Relaxed structures: Zn3S2Se

In Zn3S2Se, one S atom in 8 (site 2 of 2) was replaced by P, Cl or As. All runs used one cell of 24 atoms, in which the atoms and the lattice relaxed.

P substituting for S (site 2 of 2) in Zn3S2Se (P3m1), 1 in 8, spin-polarized, relaxed in PBEsol (GPAW):
{"group": "P3m1", "cell": {"a": 7.68, "c": 9.495}, "sites": [["P", "1a", 0, 0, 0.0805], ["S", "1b", "1/3", "2/3", 0.757], ["S", "3d", 0.3356, 0.1678, 0.7531], ["S", "3d", 0.5005, 0.0009, 0.0778], ["Se", "1c", "2/3", "1/3", 0.4161], ["Se", "3d", 0.167, 0.334, 0.4214], ["Zn", "1a", 0, 0, 0.3185], ["Zn", "1b", "1/3", "2/3", 0.0022], ["Zn", "1c", "2/3", "1/3", 0.6732], ["Zn", "3d", 0.0015, 0.5008, 0.3202], ["Zn", "3d", 0.1668, 0.3337, 0.6787], ["Zn", "3d", 0.3271, 0.1635, 0.9996]]}

Cl substituting for S (site 2 of 2) in Zn3S2Se (P3m1), 1 in 8, relaxed in PBEsol (GPAW):
{"group": "P3m1", "cell": {"a": 7.781, "c": 9.511}, "sites": [["Cl", "1a", 0, 0, 0.0808], ["S", "1b", "1/3", "2/3", 0.7532], ["S", "3d", 0.0026, 0.5013, 0.0788], ["S", "3d", 0.3329, 0.1664, 0.7519], ["Se", "1c", "2/3", "1/3", 0.4178], ["Se", "3d", 0.1688, 0.3377, 0.4185], ["Zn", "1a", 0, 0, 0.3443], ["Zn", "1b", "1/3", "2/3", 0.9967], ["Zn", "1c", "2/3", "1/3", 0.6763], ["Zn", "3d", 0.1674, 0.3347, 0.6775], ["Zn", "3d", 0.3574, 0.1787, 0.9938], ["Zn", "3d", 0.5012, 0.0025, 0.3232]]}

As substituting for S (site 2 of 2) in Zn3S2Se (P3m1), 1 in 8, spin-polarized, relaxed in PBEsol (GPAW):
{"group": "P3m1", "cell": {"a": 7.697, "c": 9.551}, "sites": [["As", "1a", 0, 0, 0.0837], ["S", "1b", "1/3", "2/3", 0.7587], ["S", "3d", 0.3368, 0.1684, 0.7511], ["S", "3d", 0.5, 0, 0.0788], ["Se", "1c", "2/3", "1/3", 0.4141], ["Se", "3d", 0.1683, 0.3366, 0.4232], ["Zn", "1a", 0, 0, 0.3291], ["Zn", "1b", "1/3", "2/3", 0.0016], ["Zn", "1c", "2/3", "1/3", 0.669], ["Zn", "3d", 0.0016, 0.5008, 0.3212], ["Zn", "3d", 0.1675, 0.3351, 0.6788], ["Zn", "3d", 0.3374, 0.1687, 0.9949]]}
